Computed properties of BaCa2Ru3O9 (P4/mmm)

This crystal was derived from BaSr2Ru3O9 (P4/mmm; itself made from SrRuO3 by substitution) by replacing Sr by Ca.

We optimised the atoms and lattice with plane-wave PBEsol in Quantum ESPRESSO, keeping the symmetry. For comparison we relaxed it with the machine-learned potential MACE-MPA-0.

Computing times, on virtual CPUs of a shared server
Method | k-points | One run
PBEsol (Quantum ESPRESSO) | 8×8×3 | 2.4 min on 8 CPUs
MACE-MPA-0 | n/a | under 1 s on 1 CPU
One run is the wall time to compute the 15-atom cell from scratch, at fixed geometry with those k-points, plus any analysis of its bands, orbitals and charges, which differs between methods.

A machine-learned potential finds that this structure, once disturbed, distorts and gains at least 50 meV per atom. The density of states is a broadened average over interpolated bands, and can be 20% or more from the value at the Fermi level itself. A review of the runs doubts the density of states, formation energy and volume per atom from PBEsol (Quantum ESPRESSO), as the run may have ended in a false, metastable or unconverged electronic or spin state.

Tetragonal, P4/mmm (No. 123), with a = 3.933 Å, c = 11.472 Å
O 2g (0, 0, 0.1643), 2f (0, 1/2, 0), 1b (0, 0, 1/2), 4i (0, 1/2, 0.3172)
Ca 2h (1/2, 1/2, 0.1677)
Ru 1a (0, 0, 0), 2g (0, 0, 0.3299)
Ba 1d (1/2, 1/2, 1/2)

At 0 K, MACE-MPA-0 finds it unstable, with imaginary vibration at the zone centre (down to 104i cm⁻¹).

Formation energy (eV/atom): PBEsol gives −1.793, MACE-MPA-0 gives −1.823
Volume per atom (Å³): PBEsol gives 11.83, MACE-MPA-0 gives 12.58
Density of states within 0.4 eV of E_F (states/eV per atom): PBEsol gives 0.78

It has no band gap in PBEsol, and the states at the Fermi level are mainly Ru d and O p.